Relaxed structures: HfW3Se7Te

In HfW3Se7Te, every Hf atom was replaced by Zr or Ta. Each began in the structure of HfW3Se7Te, and the atoms and the lattice relaxed within its symmetry.

ZrW3Se7Te (P3m1), relaxed in rVV10:
{"group": "P3m1", "cell": {"a": 3.474, "c": 26.446}, "sites": [["Se", "1b", "1/3", "2/3", 0.3159], ["Se", "1b", "1/3", "2/3", 0.441], ["Se", "1b", "1/3", "2/3", 0.804], ["Se", "1c", "2/3", "1/3", 0.062], ["Se", "1c", "2/3", "1/3", 0.1966], ["Se", "1c", "2/3", "1/3", 0.5606], ["Se", "1c", "2/3", "1/3", 0.6856], ["Te", "1b", "1/3", "2/3", 0.9374], ["W", "1b", "1/3", "2/3", 0.6231], ["W", "1c", "2/3", "1/3", 0.3785], ["W", "1c", "2/3", "1/3", 0.8657], ["Zr", "1b", "1/3", "2/3", 0.1295]]}

ZrW3Se7Te (P3m1), relaxed in HSE06+D3(BJ):
{"group": "P3m1", "cell": {"a": 3.353, "c": 25.219}, "sites": [["Se", "1b", "1/3", "2/3", 0.3141], ["Se", "1b", "1/3", "2/3", 0.443], ["Se", "1b", "1/3", "2/3", 0.8023], ["Se", "1c", "2/3", "1/3", 0.059], ["Se", "1c", "2/3", "1/3", 0.1981], ["Se", "1c", "2/3", "1/3", 0.559], ["Se", "1c", "2/3", "1/3", 0.6878], ["Te", "1b", "1/3", "2/3", 0.9399], ["W", "1b", "1/3", "2/3", 0.6234], ["W", "1c", "2/3", "1/3", 0.3786], ["W", "1c", "2/3", "1/3", 0.866], ["Zr", "1b", "1/3", "2/3", 0.1288]]}

TaW3Se7Te (P3m1), relaxed in r2SCAN+D3(BJ):
{"group": "P3m1", "cell": {"a": 3.364, "c": 26.229}, "sites": [["Se", "1b", "1/3", "2/3", 0.314], ["Se", "1b", "1/3", "2/3", 0.4391], ["Se", "1b", "1/3", "2/3", 0.806], ["Se", "1c", "2/3", "1/3", 0.0647], ["Se", "1c", "2/3", "1/3", 0.1932], ["Se", "1c", "2/3", "1/3", 0.5608], ["Se", "1c", "2/3", "1/3", 0.6859], ["Ta", "1b", "1/3", "2/3", 0.129], ["Te", "1b", "1/3", "2/3", 0.9396], ["W", "1b", "1/3", "2/3", 0.6234], ["W", "1c", "2/3", "1/3", 0.3766], ["W", "1c", "2/3", "1/3", 0.8678]]}

TaW3Se7Te (P3m1), relaxed in rVV10:
{"group": "P3m1", "cell": {"a": 3.419, "c": 26.464}, "sites": [["Se", "1b", "1/3", "2/3", 0.3135], ["Se", "1b", "1/3", "2/3", 0.4399], ["Se", "1b", "1/3", "2/3", 0.8051], ["Se", "1c", "2/3", "1/3", 0.0644], ["Se", "1c", "2/3", "1/3", 0.1942], ["Se", "1c", "2/3", "1/3", 0.5599], ["Se", "1c", "2/3", "1/3", 0.6862], ["Ta", "1b", "1/3", "2/3", 0.1293], ["Te", "1b", "1/3", "2/3", 0.9401], ["W", "1b", "1/3", "2/3", 0.6231], ["W", "1c", "2/3", "1/3", 0.3767], ["W", "1c", "2/3", "1/3", 0.8676]]}

TaW3Se7Te (P3m1), relaxed in HSE06+D3(BJ):
{"group": "P3m1", "cell": {"a": 3.301, "c": 25.139}, "sites": [["Se", "1b", "1/3", "2/3", 0.3111], ["Se", "1b", "1/3", "2/3", 0.4419], ["Se", "1b", "1/3", "2/3", 0.8035], ["Se", "1c", "2/3", "1/3", 0.0611], ["Se", "1c", "2/3", "1/3", 0.1956], ["Se", "1c", "2/3", "1/3", 0.5581], ["Se", "1c", "2/3", "1/3", 0.6888], ["Ta", "1b", "1/3", "2/3", 0.1284], ["Te", "1b", "1/3", "2/3", 0.9432], ["W", "1b", "1/3", "2/3", 0.6235], ["W", "1c", "2/3", "1/3", 0.3766], ["W", "1c", "2/3", "1/3", 0.8682]]}
